Relaxed structures from a DFT study of Ir on Zn's site in ZnO (P63mc)

They can include metastable forms and reference structures, such as a clean host or a free molecule. Learned potentials proposed many of the starting structures, and made any amorphous part.

A periodic cell (IrO36Zn35, net moment 3 μB), relaxed in DD-RSH-CAM:
72
Lattice="9.7064 0 0 4.8532 8.406 0 0 0 10.4233" pbc="T T T"
Ir 9.788 1.834 0.071
O 3.229 1.868 1.973
O 6.47 1.873 1.976
O 4.848 4.674 1.974
O 8.085 4.672 1.976
O 11.318 4.676 1.976
O 6.469 7.479 1.974
O 9.705 7.475 1.971
O 12.936 7.477 1.976
O 9.695 1.874 2.21
Zn 4.851 0.935 2.593
Zn 8.047 0.916 2.649
Zn 3.228 3.738 2.593
Zn 6.464 3.741 2.601
Zn 9.702 3.781 2.648
Zn 4.849 6.544 2.594
Zn 8.088 6.542 2.594
Zn 11.32 6.542 2.599
Zn 1.645 0.919 2.65
O 1.638 0.928 4.623
O 4.856 0.937 4.57
O 8.074 0.93 4.623
O 3.238 3.743 4.571
O 6.468 3.744 4.577
O 9.707 3.76 4.621
O 4.854 6.541 4.572
O 8.093 6.543 4.571
O 11.324 6.544 4.576
Zn 3.255 1.882 5.207
Zn 6.461 1.881 5.21
Zn 9.708 1.874 5.183
Zn 4.852 4.677 5.204
Zn 8.078 4.682 5.21
Zn 11.337 4.683 5.21
Zn 6.474 7.458 5.207
Zn 9.708 7.478 5.201
Zn 12.943 7.464 5.211
O 3.262 1.878 7.177
O 6.468 1.875 7.182
O 9.715 1.865 7.177
O 4.856 4.67 7.184
O 8.081 4.671 7.181
O 11.339 4.673 7.183
O 6.477 7.445 7.177
O 9.712 7.471 7.183
O 12.948 7.46 7.183
Zn 1.641 0.921 7.737
Zn 4.864 0.93 7.817
Zn 8.088 0.93 7.777
Zn 3.241 3.737 7.813
Zn 6.471 3.737 7.812
Zn 9.71 3.74 7.775
Zn 4.856 6.534 7.814
Zn 8.099 6.533 7.815
Zn 11.329 6.536 7.816
O 1.77 0.85 9.701
O 8.011 0.891 9.742
O 9.708 3.839 9.738
O 4.873 0.931 9.794
O 3.244 3.736 9.795
O 6.473 3.74 9.795
O 4.861 6.537 9.796
O 8.107 6.532 9.792
O 11.337 6.537 9.793
Zn 3.276 1.872 10.415
Zn 6.473 1.876 10.417
Zn 4.858 4.672 10.418
Zn 8.086 4.676 10.417
Zn 11.337 4.679 10.417
Zn 6.493 7.441 10.415
Zn 9.721 7.47 10.411
Zn 12.947 7.466 10.418

A periodic cell (IrO36Zn35, charge +3), relaxed in r2SCAN:
72
Lattice="9.7064 0 0 4.8532 8.406 0 0 0 10.4233" pbc="T T T"
Zn 9.705 7.474 0.001
Zn 3.352 1.935 0.062
Zn 6.349 1.934 0.064
Zn 7.975 4.747 0.061
Zn 11.437 4.743 0.062
Zn 6.479 7.344 0.062
Zn 12.931 7.342 0.063
O 9.705 1.872 1.735
O 4.848 4.674 1.935
O 3.239 1.879 1.988
O 6.455 1.877 1.992
O 8.071 4.674 1.988
O 11.332 4.674 1.988
O 6.462 7.463 1.988
O 9.699 7.471 1.957
O 12.937 7.463 1.99
Zn 1.637 0.922 2.544
Zn 8.06 0.922 2.546
Zn 9.702 3.767 2.544
Zn 4.844 0.912 2.632
Zn 6.439 3.749 2.628
Zn 3.252 3.75 2.629
Zn 4.844 6.515 2.628
Zn 8.097 6.547 2.634
Zn 11.298 6.548 2.633
O 1.616 0.94 4.551
O 4.853 0.929 4.589
O 8.092 0.943 4.553
O 3.239 3.741 4.585
O 6.466 3.742 4.584
O 9.705 3.75 4.552
O 4.853 6.54 4.585
O 8.092 6.547 4.59
O 11.32 6.548 4.589
Zn 9.71 1.883 4.853
Zn 3.256 1.883 5.18
Zn 6.451 1.883 5.18
Zn 4.853 4.676 5.209
Zn 8.066 4.687 5.182
Zn 11.347 4.688 5.182
Zn 6.47 7.458 5.182
Zn 9.706 7.475 5.212
Zn 12.943 7.458 5.181
O 3.225 1.874 7.17
O 6.467 1.873 7.171
O 4.848 4.671 7.186
O 8.077 4.664 7.173
O 11.321 4.662 7.171
O 6.458 7.473 7.174
O 9.702 7.471 7.19
O 12.943 7.473 7.172
Zn 1.691 0.889 7.721
Zn 8.002 0.889 7.723
Zn 9.698 3.827 7.721
Zn 4.845 0.929 7.77
Zn 3.24 3.741 7.78
Zn 6.455 3.739 7.781
Zn 4.847 6.528 7.781
Zn 8.085 6.54 7.771
Zn 11.317 6.537 7.77
O 9.701 1.866 8.025
O 4.85 0.934 9.764
O 3.223 3.732 9.769
O 6.487 3.731 9.77
O 8.093 6.544 9.76
O 11.319 6.539 9.764
O 4.853 6.565 9.771
O 8.069 0.933 9.905
O 1.608 0.962 9.905
O 9.717 3.722 9.9
Ir 9.677 1.859 10.092
Zn 4.855 4.677 10.397
